Relaxed structures: ScAl3

Biaxial strain was applied to ScAl3 in the (110) plane. Positive strain is tensile. The atoms and the rest of the lattice relaxed, so that the only stress is the imposed one.

ScAl3 (Pm-3m), relaxed in revPBE (SIESTA):
{"group": "Pm-3m", "cell": {"a": 4.125}, "sites": [["Al", "3c", 0, 0.5, 0.5], ["Sc", "1a", 0, 0, 0]]}

ScAl3 (Pm-3m), -1.5% biaxial strain in the (110) plane, relaxed in PBEsol (our DFT code):
{"group": "Cmmm", "cell": {"a": 5.672, "b": 5.804, "c": 4.011}, "sites": [["Al", "2b", 0, 0.5, 0], ["Al", "4f", 0.25, 0.25, 0.5], ["Sc", "2a", 0, 0, 0]]}

ScAl3 (Pm-3m), -1.5% biaxial strain in the (110) plane, relaxed in LDA (VASP):
{"group": "Cmmm", "cell": {"a": 5.625, "b": 5.755, "c": 3.978}, "sites": [["Al", "2b", 0, 0.5, 0], ["Al", "4f", 0.25, 0.25, 0.5], ["Sc", "2a", 0, 0, 0]]}

ScAl3 (Pm-3m), -1.5% biaxial strain in the (110) plane, relaxed in r2SCAN (our DFT code):
{"group": "Cmmm", "cell": {"a": 5.692, "b": 5.817, "c": 4.025}, "sites": [["Al", "2b", 0, 0.5, 0], ["Al", "4f", 0.25, 0.25, 0.5], ["Sc", "2a", 0, 0, 0]]}

ScAl3 (Pm-3m), -1.5% biaxial strain in the (110) plane, relaxed in revPBE (SIESTA):
{"group": "Cmmm", "cell": {"a": 5.746, "b": 5.876, "c": 4.063}, "sites": [["Al", "2b", 0, 0.5, 0], ["Al", "4f", 0.25, 0.25, 0.5], ["Sc", "2a", 0, 0, 0]]}

ScAl3 (Pm-3m), -3% biaxial strain in the (110) plane, relaxed in PBEsol (our DFT code):
{"group": "Cmmm", "cell": {"a": 5.586, "b": 5.851, "c": 3.95}, "sites": [["Al", "2b", 0, 0.5, 0], ["Al", "4f", 0.25, 0.25, 0.5], ["Sc", "2a", 0, 0, 0]]}

ScAl3 (Pm-3m), -3% biaxial strain in the (110) plane, relaxed in LDA (VASP):
{"group": "Cmmm", "cell": {"a": 5.54, "b": 5.802, "c": 3.917}, "sites": [["Al", "2b", 0, 0.5, 0], ["Al", "4f", 0.25, 0.25, 0.5], ["Sc", "2a", 0, 0, 0]]}

ScAl3 (Pm-3m), -3% biaxial strain in the (110) plane, relaxed in r2SCAN (our DFT code):
{"group": "Cmmm", "cell": {"a": 5.606, "b": 5.862, "c": 3.964}, "sites": [["Al", "2b", 0, 0.5, 0], ["Al", "4f", 0.25, 0.25, 0.5], ["Sc", "2a", 0, 0, 0]]}

ScAl3 (Pm-3m), -3% biaxial strain in the (110) plane, relaxed in revPBE (SIESTA):
{"group": "Cmmm", "cell": {"a": 5.659, "b": 5.927, "c": 4.001}, "sites": [["Al", "2b", 0, 0.5, 0], ["Al", "4f", 0.25, 0.25, 0.5], ["Sc", "2a", 0, 0, 0]]}

ScAl3 (Pm-3m), -4.5% biaxial strain in the (110) plane, relaxed in PBEsol (our DFT code):
{"group": "Cmmm", "cell": {"a": 5.499, "b": 5.914, "c": 3.889}, "sites": [["Al", "2b", 0, 0.5, 0], ["Al", "4f", 0.25, 0.25, 0.5], ["Sc", "2a", 0, 0, 0]]}

ScAl3 (Pm-3m), -4.5% biaxial strain in the (110) plane, relaxed in LDA (VASP):
{"group": "Cmmm", "cell": {"a": 5.454, "b": 5.865, "c": 3.857}, "sites": [["Al", "2b", 0, 0.5, 0], ["Al", "4f", 0.25, 0.25, 0.5], ["Sc", "2a", 0, 0, 0]]}

ScAl3 (Pm-3m), -4.5% biaxial strain in the (110) plane, relaxed in r2SCAN (our DFT code):
{"group": "Cmmm", "cell": {"a": 5.519, "b": 5.924, "c": 3.902}, "sites": [["Al", "2b", 0, 0.5, 0], ["Al", "4f", 0.25, 0.25, 0.5], ["Sc", "2a", 0, 0, 0]]}

ScAl3 (Pm-3m), -4.5% biaxial strain in the (110) plane, relaxed in revPBE (SIESTA):
{"group": "Cmmm", "cell": {"a": 5.571, "b": 5.993, "c": 3.94}, "sites": [["Al", "2b", 0, 0.5, 0], ["Al", "4f", 0.25, 0.25, 0.5], ["Sc", "2a", 0, 0, 0]]}

ScAl3 (Pm-3m), -4.5% biaxial strain in the (110) plane, other dimensions held, relaxed in PBEsol (our DFT code):
{"group": "Cmmm", "cell": {"a": 5.499, "b": 5.758, "c": 3.889}, "sites": [["Al", "2b", 0, 0.5, 0], ["Al", "4f", 0.25, 0.25, 0.5], ["Sc", "2a", 0, 0, 0]]}

ScAl3 (Pm-3m), -4.5% biaxial strain in the (110) plane, other dimensions held, relaxed in LDA (VASP):
{"group": "Cmmm", "cell": {"a": 5.454, "b": 5.711, "c": 3.857}, "sites": [["Al", "2b", 0, 0.5, 0], ["Al", "4f", 0.25, 0.25, 0.5], ["Sc", "2a", 0, 0, 0]]}

ScAl3 (Pm-3m), -4.5% biaxial strain in the (110) plane, other dimensions held, relaxed in r2SCAN (our DFT code):
{"group": "Cmmm", "cell": {"a": 5.519, "b": 5.779, "c": 3.902}, "sites": [["Al", "2b", 0, 0.5, 0], ["Al", "4f", 0.25, 0.25, 0.5], ["Sc", "2a", 0, 0, 0]]}

ScAl3 (Pm-3m), -4.5% biaxial strain in the (110) plane, other dimensions held, relaxed in revPBE (SIESTA):
{"group": "Cmmm", "cell": {"a": 5.571, "b": 5.834, "c": 3.94}, "sites": [["Al", "2b", 0, 0.5, 0], ["Al", "4f", 0.25, 0.25, 0.5], ["Sc", "2a", 0, 0, 0]]}
